Relaxed structures: TiMnCu4In2

In TiMnCu4In2, one Ti atom in 4 was replaced by Zr, Mo or Hf. All runs used one cell of 32 atoms, in which the atoms and the lattice relaxed.

TiMnCu4In2 (P4/mmm), spin-polarized, relaxed in PBEsol:
{"group": "P4/mmm", "cell": {"a": 4.366, "c": 6.057}, "sites": [["Cu", "4i", 0, 0.5, 0.252], ["In", "1b", 0, 0, 0.5], ["In", "1c", 0.5, 0.5, 0], ["Mn", "1d", 0.5, 0.5, 0.5], ["Ti", "1a", 0, 0, 0]]}

TiMnCu4In2 (P4/mmm), spin-polarized, relaxed in r2SCAN:
{"group": "P4/mmm", "cell": {"a": 4.385, "c": 6.172}, "sites": [["Cu", "4i", 0, 0.5, 0.249], ["In", "1b", 0, 0, 0.5], ["In", "1c", 0.5, 0.5, 0], ["Mn", "1d", 0.5, 0.5, 0.5], ["Ti", "1a", 0, 0, 0]]}

Zr substituting for Ti in TiMnCu4In2 (P4/mmm), 1 in 4, spin-polarized, relaxed in PBEsol:
{"group": "I4/mmm", "cell": {"a": 8.742, "c": 12.245}, "sites": [["Cu", "16n", 0, 0.2506, 0.374], ["Cu", "16n", 0, 0.2546, 0.1293], ["In", "4d", 0, 0.5, 0.25], ["In", "4e", 0, 0, 0.252], ["In", "8h", 0.249, 0.249, 0.5], ["Mn", "8f", 0.25, 0.25, 0.25], ["Ti", "2b", 0, 0, 0.5], ["Ti", "4c", 0, 0.5, 0], ["Zr", "2a", 0, 0, 0]]}

Zr substituting for Ti in TiMnCu4In2 (P4/mmm), 1 in 4, spin-polarized, relaxed in r2SCAN:
{"group": "I4/mmm", "cell": {"a": 8.794, "c": 12.449}, "sites": [["Cu", "16n", 0, 0.2503, 0.3751], ["Cu", "16n", 0, 0.2555, 0.1275], ["In", "4d", 0, 0.5, 0.25], ["In", "4e", 0, 0, 0.2512], ["In", "8h", 0.2486, 0.2486, 0.5], ["Mn", "8f", 0.25, 0.25, 0.25], ["Ti", "2b", 0, 0, 0.5], ["Ti", "4c", 0, 0.5, 0], ["Zr", "2a", 0, 0, 0]]}

Mo substituting for Ti in TiMnCu4In2 (P4/mmm), 1 in 4, spin-polarized, relaxed in PBEsol:
{"group": "I4/mmm", "cell": {"a": 8.675, "c": 12.251}, "sites": [["Cu", "16n", 0, 0.2503, 0.3741], ["Cu", "16n", 0, 0.2507, 0.127], ["In", "4d", 0, 0.5, 0.25], ["In", "4e", 0, 0, 0.2502], ["In", "8h", 0.2489, 0.2489, 0], ["Mn", "8f", 0.25, 0.25, 0.25], ["Mo", "2a", 0, 0, 0], ["Ti", "2b", 0, 0, 0.5], ["Ti", "4c", 0, 0.5, 0]]}

Mo substituting for Ti in TiMnCu4In2 (P4/mmm), 1 in 4, spin-polarized, relaxed in r2SCAN:
{"group": "I4/mmm", "cell": {"a": 8.692, "c": 12.545}, "sites": [["Cu", "16n", 0, 0.2499, 0.1258], ["Cu", "16n", 0, 0.2503, 0.3749], ["In", "4d", 0, 0.5, 0.25], ["In", "4e", 0, 0, 0.2506], ["In", "8h", 0.2493, 0.2493, 0], ["Mn", "8f", 0.25, 0.25, 0.25], ["Mo", "2a", 0, 0, 0], ["Ti", "2b", 0, 0, 0.5], ["Ti", "4c", 0, 0.5, 0]]}

Hf substituting for Ti in TiMnCu4In2 (P4/mmm), 1 in 4, spin-polarized, relaxed in PBEsol:
{"group": "I4/mmm", "cell": {"a": 8.747, "c": 12.205}, "sites": [["Cu", "16n", 0, 0.2507, 0.3738], ["Cu", "16n", 0, 0.2532, 0.1282], ["Hf", "2a", 0, 0, 0], ["In", "4d", 0, 0.5, 0.25], ["In", "4e", 0, 0, 0.252], ["In", "8h", 0.2486, 0.2486, 0.5], ["Mn", "8f", 0.25, 0.25, 0.25], ["Ti", "2b", 0, 0, 0.5], ["Ti", "4c", 0, 0.5, 0]]}

Hf substituting for Ti in TiMnCu4In2 (P4/mmm), 1 in 4, spin-polarized, relaxed in r2SCAN:
{"group": "I4/mmm", "cell": {"a": 8.792, "c": 12.421}, "sites": [["Cu", "16n", 0, 0.2504, 0.3748], ["Cu", "16n", 0, 0.2539, 0.1263], ["Hf", "2a", 0, 0, 0], ["In", "4d", 0, 0.5, 0.25], ["In", "4e", 0, 0, 0.251], ["In", "8h", 0.2482, 0.2482, 0.5], ["Mn", "8f", 0.25, 0.25, 0.25], ["Ti", "2b", 0, 0, 0.5], ["Ti", "4c", 0, 0.5, 0]]}
